Relaxed structures: AuInSn2

Biaxial strain was applied to AuInSn2 in the (001) plane. Positive strain is tensile. Indices refer to the conventional cell of the ordered crystal (Pm). On the tetragonal axes of the simpler crystal in which In and Sn aren't told apart, (001) is of the type {001}. The atoms and the rest of the lattice relaxed, so that the only stress is the imposed one.

AuInSn2 (P4mm), +0.5% biaxial strain in the (001) plane, relaxed in PBEsol (VASP):
{"group": "Pm", "cell": {"a": 3.394, "b": 3.404, "c": 8.083, "beta": 90.05}, "sites": [["Au", "1b", 0.5002, 0.5, 0.7528], ["In", "1a", 0.0002, 0, 0.9666], ["Sn", "1a", 0.0002, 0, 0.5363], ["Sn", "1b", 0.4994, 0.5, 0.2443]]}

AuInSn2 (P4mm), +1% biaxial strain in the (001) plane, relaxed in PBEsol (VASP):
{"group": "Pm", "cell": {"a": 3.411, "b": 3.421, "c": 7.998, "beta": 90.1}, "sites": [["Au", "1b", 0.5003, 0.5, 0.7529], ["In", "1a", 0.0001, 0, 0.9669], ["Sn", "1a", 0.0003, 0, 0.5364], ["Sn", "1b", 0.4993, 0.5, 0.2438]]}

AuInSn2 (P4mm), +1.5% biaxial strain in the (001) plane, relaxed in PBEsol (VASP):
{"group": "Pm", "cell": {"a": 3.428, "b": 3.438, "c": 7.899, "beta": 90.06}, "sites": [["Au", "1b", 0.5001, 0.5, 0.7529], ["In", "1a", 0.9999, 0, 0.9673], ["Sn", "1a", 0, 0, 0.537], ["Sn", "1b", 0.5, 0.5, 0.2427]]}

AuInSn2 (P4mm), +1.5% biaxial strain in the (001) plane, other dimensions held, relaxed in PBEsol (VASP):
{"group": "Pm", "cell": {"a": 3.428, "b": 3.438, "c": 8.143, "beta": 90.06}, "sites": [["Au", "1b", 0.5004, 0.5, 0.7523], ["In", "1a", 0.0002, 0, 0.9649], ["Sn", "1a", 0.0005, 0, 0.5385], ["Sn", "1b", 0.4989, 0.5, 0.2443]]}
